Relaxed structures: Mn2CoAl

Biaxial strain was applied to Mn2CoAl in the (001) plane. Positive strain is tensile. The atoms and the rest of the lattice relaxed, so that the only stress is the imposed one.

Mn2CoAl (F-43m), +0.8% biaxial strain in the (001) plane, spin-polarized, relaxed in PBEsol (VASP) (doubtful):
{"group": "I-4m2", "cell": {"a": 4.024, "c": 5.604}, "sites": [["Al", "2c", 0, 0.5, 0.25], ["Co", "2b", 0, 0, 0.5], ["Mn", "2a", 0, 0, 0], ["Mn", "2d", 0, 0.5, 0.75]]}

Mn2CoAl (F-43m), +1.6% biaxial strain in the (001) plane, spin-polarized, relaxed in PBEsol (VASP) (doubtful):
{"group": "I-4m2", "cell": {"a": 4.056, "c": 5.566}, "sites": [["Al", "2c", 0, 0.5, 0.25], ["Co", "2b", 0, 0, 0.5], ["Mn", "2a", 0, 0, 0], ["Mn", "2d", 0, 0.5, 0.75]]}

Mn2CoAl (F-43m), +2.4% biaxial strain in the (001) plane, spin-polarized, relaxed in PBEsol (VASP) (doubtful):
{"group": "I-4m2", "cell": {"a": 4.088, "c": 5.531}, "sites": [["Al", "2c", 0, 0.5, 0.25], ["Co", "2b", 0, 0, 0.5], ["Mn", "2a", 0, 0, 0], ["Mn", "2d", 0, 0.5, 0.75]]}

Mn2CoAl (F-43m), +2.4% biaxial strain in the (001) plane, spin-polarized, relaxed in r2SCAN (GPAW) (doubtful):
{"group": "I-4m2", "cell": {"a": 4.286, "c": 5.732}, "sites": [["Al", "2c", 0, 0.5, 0.25], ["Co", "2b", 0, 0, 0.5], ["Mn", "2a", 0, 0, 0], ["Mn", "2d", 0, 0.5, 0.75]]}

Mn2CoAl (F-43m), +2.4% biaxial strain in the (001) plane, other dimensions held, spin-polarized, relaxed in PBEsol (VASP) (doubtful):
{"group": "I-4m2", "cell": {"a": 4.088, "c": 5.646}, "sites": [["Al", "2c", 0, 0.5, 0.25], ["Co", "2b", 0, 0, 0.5], ["Mn", "2a", 0, 0, 0], ["Mn", "2d", 0, 0.5, 0.75]]}
